Relaxed structures: MnNF

Hydrostatic pressure was applied to MnNF. The atoms and the lattice relaxed at each pressure.

MnNF (Pmn21), spin-polarized, relaxed in r2SCAN (VASP):
{"group": "Pmn2_1", "cell": {"a": 2.868, "b": 4.778, "c": 4.367}, "sites": [["F", "2a", 0, 0.5702, 0.7192], ["Mn", "2a", 0, 0.2075, 0.9983], ["N", "2a", 0, 0.9271, 0.2825]]}

MnNF (started in Pmn21), spin-polarized, relaxed in PBEsol (GPAW) (doubtful: it relaxed to a cell whose proportions differ from the given one's by over 8%):
{"group": "Pm", "cell": {"a": 4.42, "b": 2.79, "c": 4.694, "beta": 90.0}, "sites": [["F", "1a", 0.2849, 0, 0.0567], ["F", "1b", 0.7849, 0.5, 0.9432], ["Mn", "1a", 0.0064, 0, 0.7041], ["Mn", "1b", 0.5064, 0.5, 0.2961], ["N", "1a", 0.7088, 0, 0.4463], ["N", "1b", 0.2086, 0.5, 0.5536]]}

MnNF (Pmn21), spin-polarized, relaxed in LDA (CP2K):
{"group": "Pmn2_1", "cell": {"a": 2.749, "b": 4.657, "c": 4.362}, "sites": [["F", "2a", 0, 0.5593, 0.7191], ["Mn", "2a", 0, 0.2074, 0.9933], ["N", "2a", 0, 0.9433, 0.2875]]}

MnNF (started in Pmn21), at 2 GPa, spin-polarized, relaxed in r2SCAN (VASP):
{"group": "Pm", "cell": {"a": 4.337, "b": 2.86, "c": 4.761, "beta": 90.01}, "sites": [["F", "1a", 0.722, 0, 0.9294], ["F", "1b", 0.2219, 0.5, 0.0707], ["Mn", "1a", 0.9975, 0, 0.2917], ["Mn", "1b", 0.4976, 0.5, 0.7084], ["N", "1a", 0.2803, 0, 0.5741], ["N", "1b", 0.7806, 0.5, 0.4257]]}

MnNF (started in Pmn21), at 2 GPa, spin-polarized, relaxed in PBEsol (GPAW) (doubtful: it relaxed to a cell whose proportions differ from the given one's by over 8%):
{"group": "Pm", "cell": {"a": 4.38, "b": 2.78, "c": 4.698, "beta": 90.01}, "sites": [["F", "1a", 0.7215, 0, 0.9391], ["F", "1b", 0.2215, 0.5, 0.061], ["Mn", "1a", 0.9921, 0, 0.2948], ["Mn", "1b", 0.492, 0.5, 0.7053], ["N", "1a", 0.2865, 0, 0.5573], ["N", "1b", 0.7864, 0.5, 0.4426]]}

MnNF (Pmn21), at 2 GPa, spin-polarized, relaxed in LDA (CP2K):
{"group": "Pmn2_1", "cell": {"a": 2.74, "b": 4.653, "c": 4.333}, "sites": [["F", "2a", 0, 0.0616, 0.7233], ["Mn", "2a", 0, 0.7083, 0.9922], ["N", "2a", 0, 0.4411, 0.2844]]}

MnNF (started in Pmn21), at 4 GPa, spin-polarized, relaxed in r2SCAN (VASP):
{"group": "Pm", "cell": {"a": 4.308, "b": 2.854, "c": 4.746, "beta": 90.01}, "sites": [["F", "1a", 0.2748, 0, 0.9286], ["F", "1b", 0.7748, 0.5, 0.0713], ["Mn", "1a", 0.0034, 0, 0.2907], ["Mn", "1b", 0.5033, 0.5, 0.7094], ["N", "1a", 0.7219, 0, 0.5756], ["N", "1b", 0.2218, 0.5, 0.4245]]}

MnNF (started in Pmn21), at 4 GPa, spin-polarized, relaxed in PBEsol (GPAW) (doubtful: it relaxed to a cell whose proportions differ from the given one's by over 8%):
{"group": "Pm", "cell": {"a": 4.338, "b": 2.77, "c": 4.702, "beta": 90.01}, "sites": [["F", "1a", 0.7283, 0, 0.9347], ["F", "1b", 0.2282, 0.5, 0.0654], ["Mn", "1a", 0.9903, 0, 0.2936], ["Mn", "1b", 0.4902, 0.5, 0.7065], ["N", "1a", 0.2815, 0, 0.5608], ["N", "1b", 0.7815, 0.5, 0.4389]]}

MnNF (Pmn21), at 4 GPa, spin-polarized, relaxed in LDA (CP2K):
{"group": "Pmn2_1", "cell": {"a": 2.729, "b": 4.665, "c": 4.285}, "sites": [["F", "2a", 0, 0.5679, 0.7323], ["Mn", "2a", 0, 0.2097, 0.99], ["N", "2a", 0, 0.9364, 0.2776]]}

MnNF (started in Pmn21), at 8 GPa, spin-polarized, relaxed in r2SCAN (VASP):
{"group": "Pm", "cell": {"a": 4.255, "b": 2.839, "c": 4.724, "beta": 90.0}, "sites": [["F", "1a", 0.2699, 0, 0.073], ["F", "1b", 0.7698, 0.5, 0.9271], ["Mn", "1a", 0.0045, 0, 0.7107], ["Mn", "1b", 0.5044, 0.5, 0.2893], ["N", "1a", 0.7257, 0, 0.4219], ["N", "1b", 0.2256, 0.5, 0.578]]}

MnNF (started in Pmn21), at 8 GPa, spin-polarized, relaxed in PBEsol (GPAW) (doubtful: it relaxed to a cell whose proportions differ from the given one's by over 8%):
{"group": "Pm", "cell": {"a": 4.268, "b": 2.748, "c": 4.703, "beta": 90.01}, "sites": [["F", "1a", 0.2607, 0, 0.9278], ["F", "1b", 0.7607, 0.5, 0.0721], ["Mn", "1a", 0.0124, 0, 0.2914], ["Mn", "1b", 0.5124, 0.5, 0.7086], ["N", "1a", 0.7268, 0, 0.5666], ["N", "1b", 0.227, 0.5, 0.4335]]}

MnNF (Pmn21), at 8 GPa, spin-polarized, relaxed in LDA (CP2K):
{"group": "Pmn2_1", "cell": {"a": 2.71, "b": 4.658, "c": 4.231}, "sites": [["F", "2a", 0, 0.0721, 0.7402], ["Mn", "2a", 0, 0.7114, 0.9881], ["N", "2a", 0, 0.4328, 0.2718]]}
